Relaxed structures: Nb6AlSb

The amount of Pb in Nb6AlSb was varied, by putting it in place of one Al atom in cells of 64 and 32 atoms. In each cell the atoms and the lattice relaxed.

Pb substituting for Al in Nb6AlSb (Pm-3), 12.5% Pb, relaxed in PBEsol (Quantum ESPRESSO):
{"group": "Pm-3", "cell": {"a": 10.406}, "sites": [["Al", "1b", 0.5, 0.5, 0.5], ["Al", "3c", 0, 0.5, 0.5], ["Al", "3d", 0, 0, 0.5], ["Nb", "12j", 0, 0.1263, 0.2581], ["Nb", "12j", 0, 0.3763, 0.2491], ["Nb", "12k", 0.1221, 0.2497, 0.5], ["Nb", "12k", 0.2511, 0.5, 0.3787], ["Pb", "1a", 0, 0, 0], ["Sb", "8i", 0.2504, 0.2504, 0.2504]]}

Pb substituting for Al in Nb6AlSb (Pm-3), 25% Pb, relaxed in PBEsol (Quantum ESPRESSO):
{"group": "Im-3", "cell": {"a": 10.428}, "sites": [["Al", "6b", 0, 0, 0.5], ["Nb", "24g", 0, 0.25, 0.3766], ["Nb", "24g", 0, 0.2574, 0.1252], ["Pb", "2a", 0, 0, 0], ["Sb", "8c", 0.25, 0.25, 0.25]]}
